Computed properties of MgCo6Si4Ge2 (P3m1)

MgCo6Si4Ge2 was derived from MgCo6Ge6 (P6/mmm) by replacing 66.7% of the Ge by Si in an ordered pattern.

How was it computed?
The DFT code relaxed the cell in PBEsol, with the DFT code's soft PAW datasets, plane waves to 420 eV, Gaussian smearing of 0.1 eV. A copy was also relaxed with the machine-learned potential PET-OMat-S and r2SCAN.

Computing times, on virtual CPUs of a shared Intel Xeon (Granite Rapids) server
Method | k-points | One run
PBEsol | 8×8×4 | 2.2 min on 1 CPU
r2SCAN | 8×8×4 | 98 s on 1 CPU
PET-OMat-S | n/a | under 1 s on 1 CPU
One run is the wall time to compute the 13-atom cell from scratch, at fixed geometry with those k-points, plus any analysis of its bands, orbitals and charges, which differs between methods.

A machine-learned potential finds that this structure, once disturbed, distorts and gains at least 6 meV per atom. The density of states is a broadened average over interpolated bands, and can be 20% or more from the value at the Fermi level itself. The properties listed below are for a state with no moment on Co.

Where are the atoms?
The crystal is trigonal (P3m1). Its primitive cell in POSCAR format:
MgCo6Si4Ge2
1.0
-2.4489 -4.2417 0
4.8978 0 0
0 0 7.4579
Mg Co Ge Si
1 6 2 4
Direct
0 0 0.0043
0.4991 0.9982 0.7525
0.0018 0.5009 0.7525
0.4991 0.5009 0.7525
0.0018 0.5009 0.2442
0.4991 0.9982 0.2442
0.4991 0.5009 0.2442
0.6667 0.3333 0.499
0 0 0.3438
0.3333 0.6667 0.4992
0.6667 0.3333 0.9989
0 0 0.6659
0.3333 0.6667 0.9989

What does the calculation predict?
Method | Formation energy (eV/atom) | Volume per atom (Å³) | Bulk modulus (GPa) | Density of states within 0.4 eV of E_F (states/eV per atom)
PBEsol | −0.476 | 11.92 | n/a | 0.50
PET-OMat-S | −0.372 | 12.33 | 171 | n/a
r2SCAN | −0.265 | 11.98 | n/a | 0.39

It has no band gap in PBEsol, and the states at the Fermi level are mainly Co d.

What is known of its stability?
At 0 K, PET-OMat-S finds it unstable, with imaginary vibration at the zone centre (down to 121i cm⁻¹).